Relaxed structures: PtPd2NiSi4

Biaxial strain was applied to PtPd2NiSi4 in the (001) plane. Positive strain is tensile. Indices refer to the conventional cell of the ordered crystal (Pm). The atoms and the rest of the lattice relaxed, so that the only stress is the imposed one.

PtPd2NiSi4 (Pm), relaxed in PBE (VASP):
{"group": "Pm", "cell": {"a": 5.544, "b": 3.485, "c": 5.986, "beta": 90.28}, "sites": [["Ni", "1a", 0.0045, 0, 0.8042], ["Pd", "1a", 0.5053, 0, 0.6943], ["Pd", "1b", 0.4991, 0.5, 0.31], ["Pt", "1b", 0.9963, 0.5, 0.1847], ["Si", "1a", 0.167, 0, 0.434], ["Si", "1a", 0.6878, 0, 0.0704], ["Si", "1b", 0.3068, 0.5, 0.912], ["Si", "1b", 0.8331, 0.5, 0.5904]]}

PtPd2NiSi4 (Pm), -0.8% biaxial strain in the (001) plane, relaxed in PBE (VASP):
{"group": "Pm", "cell": {"a": 5.499, "b": 3.457, "c": 6.034, "beta": 90.29}, "sites": [["Ni", "1a", 0.0052, 0, 0.8043], ["Pd", "1a", 0.506, 0, 0.6939], ["Pd", "1b", 0.4986, 0.5, 0.3104], ["Pt", "1b", 0.9961, 0.5, 0.1848], ["Si", "1a", 0.167, 0, 0.4354], ["Si", "1a", 0.6865, 0, 0.0685], ["Si", "1b", 0.3073, 0.5, 0.9136], ["Si", "1b", 0.8335, 0.5, 0.5891]]}

PtPd2NiSi4 (Pm), -1.6% biaxial strain in the (001) plane, relaxed in PBE (VASP):
{"group": "Pm", "cell": {"a": 5.455, "b": 3.429, "c": 6.084, "beta": 90.31}, "sites": [["Ni", "1a", 0.0058, 0, 0.8044], ["Pd", "1a", 0.5066, 0, 0.6936], ["Pd", "1b", 0.4981, 0.5, 0.3108], ["Pt", "1b", 0.9958, 0.5, 0.1849], ["Si", "1a", 0.1669, 0, 0.4367], ["Si", "1a", 0.6853, 0, 0.0667], ["Si", "1b", 0.3076, 0.5, 0.9151], ["Si", "1b", 0.834, 0.5, 0.5878]]}

PtPd2NiSi4 (Pm), -2.4% biaxial strain in the (001) plane, relaxed in PBE (VASP):
{"group": "Pm", "cell": {"a": 5.411, "b": 3.401, "c": 6.137, "beta": 90.33}, "sites": [["Ni", "1a", 0.0063, 0, 0.8043], ["Pd", "1a", 0.5071, 0, 0.6935], ["Pd", "1b", 0.4977, 0.5, 0.3114], ["Pt", "1b", 0.9955, 0.5, 0.1849], ["Si", "1a", 0.1668, 0, 0.4381], ["Si", "1a", 0.6841, 0, 0.0649], ["Si", "1b", 0.3079, 0.5, 0.9166], ["Si", "1b", 0.8346, 0.5, 0.5863]]}

PtPd2NiSi4 (Pm), -2.4% biaxial strain in the (001) plane, other dimensions held, relaxed in PBE (VASP):
{"group": "Pm", "cell": {"a": 5.411, "b": 3.401, "c": 5.986, "beta": 90.27}, "sites": [["Ni", "1a", 0.0072, 0, 0.8066], ["Pd", "1a", 0.5086, 0, 0.6915], ["Pd", "1b", 0.4963, 0.5, 0.3114], ["Pt", "1b", 0.9941, 0.5, 0.1835], ["Si", "1a", 0.1655, 0, 0.4368], ["Si", "1a", 0.6825, 0, 0.0671], ["Si", "1b", 0.3097, 0.5, 0.9139], ["Si", "1b", 0.8361, 0.5, 0.589]]}
